Relaxed structures: GeSiO4

Biaxial strain was applied to GeSiO4 in the (110) plane. Positive strain is tensile. The atoms and the rest of the lattice relaxed, so that the only stress is the imposed one.

GeSiO4 (I-4), -2.4% biaxial strain in the (110) plane, relaxed in r2SCAN (VASP):
{"group": "C2", "cell": {"a": 6.856, "b": 7.28, "c": 4.938, "beta": 133.95}, "sites": [["Ge", "2b", 0, 0.2516, 0.5], ["O", "4c", 0.1374, 0.1204, 0.3727], ["O", "4c", 0.2414, 0.8784, 0.1023], ["Si", "2a", 0, 0.0009, 0]]}

GeSiO4 (I-4), -2.4% biaxial strain in the (110) plane, relaxed in PBEsol (VASP):
{"group": "C2", "cell": {"a": 6.889, "b": 7.268, "c": 4.963, "beta": 133.92}, "sites": [["Ge", "2b", 0, 0.2485, 0.5], ["O", "4c", 0.1398, 0.1217, 0.8977], ["O", "4c", 0.2358, 0.8796, 0.3741], ["Si", "2a", 0, 0.999, 0]]}

GeSiO4 (I-4), -1.2% biaxial strain in the (110) plane, relaxed in r2SCAN (VASP):
{"group": "C2", "cell": {"a": 6.94, "b": 7.37, "c": 4.953, "beta": 134.48}, "sites": [["Ge", "2b", 0, 0.2508, 0.5], ["O", "4c", 0.1331, 0.1204, 0.3705], ["O", "4c", 0.2403, 0.879, 0.1063], ["Si", "2a", 0, 0.0004, 0]]}

GeSiO4 (I-4), -1.2% biaxial strain in the (110) plane, relaxed in PBEsol (VASP):
{"group": "C2", "cell": {"a": 6.974, "b": 7.358, "c": 4.976, "beta": 134.46}, "sites": [["Ge", "2b", 0, 0.2493, 0.5], ["O", "4c", 0.135, 0.1211, 0.8941], ["O", "4c", 0.2378, 0.8795, 0.372], ["Si", "2a", 0, 0.9995, 0]]}

GeSiO4 (I-4), +1.2% biaxial strain in the (110) plane, relaxed in r2SCAN (VASP):
{"group": "C2", "cell": {"a": 6.982, "b": 7.549, "c": 4.98, "beta": 134.47}, "sites": [["Ge", "2b", 0, 0.7505, 0.5], ["O", "4c", 0.1244, 0.8795, 0.8832], ["O", "4c", 0.2383, 0.12, 0.3619], ["Si", "2a", 0, 0.0004, 0]]}

GeSiO4 (I-4), +1.2% biaxial strain in the (110) plane, relaxed in PBEsol (VASP):
{"group": "C2", "cell": {"a": 7.017, "b": 7.536, "c": 5.005, "beta": 134.48}, "sites": [["Ge", "2b", 0, 0.7506, 0.5], ["O", "4c", 0.1254, 0.8794, 0.8838], ["O", "4c", 0.2388, 0.1201, 0.3634], ["Si", "2a", 0, 0.0004, 0]]}

GeSiO4 (I-4), +2.4% biaxial strain in the (110) plane, relaxed in r2SCAN (VASP):
{"group": "C2", "cell": {"a": 6.94, "b": 7.639, "c": 4.995, "beta": 133.95}, "sites": [["Ge", "2b", 0, 0.751, 0.5], ["O", "4c", 0.1198, 0.8795, 0.8768], ["O", "4c", 0.2374, 0.1196, 0.3556], ["Si", "2a", 0, 0.0007, 0]]}

GeSiO4 (I-4), +2.4% biaxial strain in the (110) plane, relaxed in PBEsol (VASP):
{"group": "C2", "cell": {"a": 6.973, "b": 7.626, "c": 5.019, "beta": 133.94}, "sites": [["Ge", "2b", 0, 0.751, 0.5], ["O", "4c", 0.1209, 0.8794, 0.8774], ["O", "4c", 0.2379, 0.1197, 0.3572], ["Si", "2a", 0, 0.0007, 0]]}

GeSiO4 (I-4), +2.4% biaxial strain in the (110) plane, other dimensions held, relaxed in r2SCAN (VASP):
{"group": "C2", "cell": {"a": 7.024, "b": 7.639, "c": 5.027, "beta": 134.32}, "sites": [["Ge", "2b", 0, 0.7507, 0.5], ["O", "4c", 0.1158, 0.8796, 0.8737], ["O", "4c", 0.2385, 0.1198, 0.3531], ["Si", "2a", 0, 0.0004, 0]]}

GeSiO4 (I-4), +2.4% biaxial strain in the (110) plane, other dimensions held, relaxed in PBEsol (VASP):
{"group": "C2", "cell": {"a": 7.059, "b": 7.626, "c": 5.051, "beta": 134.32}, "sites": [["Ge", "2b", 0, 0.7493, 0.5], ["O", "4c", 0.1158, 0.8801, 0.3547], ["O", "4c", 0.2425, 0.1205, 0.1257], ["Si", "2a", 0, 0.9996, 0]]}
